Relaxed structures: HfZrO4

A uniaxial stress strained HfZrO4 along [010]. Positive strain is tensile. Indices refer to the conventional cell of the ordered crystal (Pmmn). On the tetragonal axes of the simpler crystal in which Zr and Hf aren't told apart, [010] is of the type <100>. The atoms and the rest of the lattice relaxed, so that the only stress is the imposed one.

HfZrO4 (Pmmn), +1% uniaxial strain along [010], relaxed in PBE (GPAW):
{"group": "Pmmn", "origin": 2, "cell": {"a": 3.586, "b": 3.644, "c": 10.487}, "sites": [["Hf", "2a", 0.25, 0.25, 0.3759], ["O", "2b", 0.25, 0.75, 0.2234], ["O", "2b", 0.25, 0.75, 0.4729], ["O", "2b", 0.25, 0.75, 0.7228], ["O", "2b", 0.25, 0.75, 0.9721], ["Zr", "2a", 0.25, 0.25, 0.8755]]}

HfZrO4 (Pmmn), +2% uniaxial strain along [010], relaxed in PBE (GPAW):
{"group": "Pmmn", "origin": 2, "cell": {"a": 3.565, "b": 3.68, "c": 10.483}, "sites": [["Hf", "2a", 0.25, 0.25, 0.3766], ["O", "2b", 0.25, 0.75, 0.2234], ["O", "2b", 0.25, 0.75, 0.4724], ["O", "2b", 0.25, 0.75, 0.7229], ["O", "2b", 0.25, 0.75, 0.9717], ["Zr", "2a", 0.25, 0.25, 0.8762]]}

HfZrO4 (Pmmn), +3% uniaxial strain along [010], relaxed in PBE (GPAW):
{"group": "Pmmn", "origin": 2, "cell": {"a": 3.545, "b": 3.716, "c": 10.483}, "sites": [["Hf", "2a", 0.25, 0.25, 0.3773], ["O", "2b", 0.25, 0.75, 0.2233], ["O", "2b", 0.25, 0.75, 0.4718], ["O", "2b", 0.25, 0.75, 0.7228], ["O", "2b", 0.25, 0.75, 0.9712], ["Zr", "2a", 0.25, 0.25, 0.8769]]}

HfZrO4 (Pmmn), +3% uniaxial strain along [010], other dimensions held, relaxed in PBE (GPAW):
{"group": "Pmmn", "origin": 2, "cell": {"a": 3.608, "b": 3.716, "c": 10.493}, "sites": [["Hf", "2a", 0.25, 0.25, 0.3767], ["O", "2b", 0.25, 0.75, 0.2215], ["O", "2b", 0.25, 0.75, 0.4709], ["O", "2b", 0.25, 0.75, 0.7209], ["O", "2b", 0.25, 0.75, 0.9702], ["Zr", "2a", 0.25, 0.25, 0.8762]]}
